Computed properties of SbBAs2 (P-3m1)

SbBAs2 was modelled from AlBN2 (P-3m1; itself made from BN by substitution) by replacing Al by Sb, then replacing N by As.

How was it computed?
We optimised the atoms and lattice with plane-wave rev-vdW-DF2 in VASP, keeping the symmetry.

Computing times, on virtual CPUs of a shared server
Method | k-points | One run
rev-vdW-DF2 (VASP) | 13×13×2 | 2.5 min on 1 CPU
SCAN (VASP) | 13×13×2 | 4.7 min on 2 CPUs
HSE06 (VASP) | 7×7×1 | 92 s on 16 CPUs
One run is the wall time to compute the 8-atom cell from scratch, at fixed geometry with those k-points, plus any analysis of its bands, orbitals and charges, which differs between methods.

The cell's proportions changed by 42% as it relaxed. The density of states is a broadened average over interpolated bands, and can be 20% or more from the value at the Fermi level itself.

What does the calculation predict?
Method | Formation energy (eV/atom) | Volume per atom (Å³) | Density of states at E_F (states/eV per atom) | Highest phonon at Γ (cm⁻¹)
rev-vdW-DF2 | 0.264 | 19.60 | 0.36 | 770

It has no band gap in rev-vdW-DF2.

What is known of its stability?
At 0 K, rev-vdW-DF2 finds a vibration that is very soft or unstable. In rev-vdW-DF2 it is unstable against its elements.

Where are the atoms?
data_SbBAs2
_symmetry_space_group_name_H-M 'P-3m1'
_symmetry_Int_Tables_number 164
_cell_length_a 3.593
_cell_length_b 3.593
_cell_length_c 14.025
_cell_angle_alpha 90
_cell_angle_beta 90
_cell_angle_gamma 120
loop_
_atom_site_label
_atom_site_fract_x
_atom_site_fract_y
_atom_site_fract_z
B1 0 0 0.0617
As1 0.3333 0.6667 0.1115
As2 0.6667 0.3333 0.419
Sb1 0 0 0.2978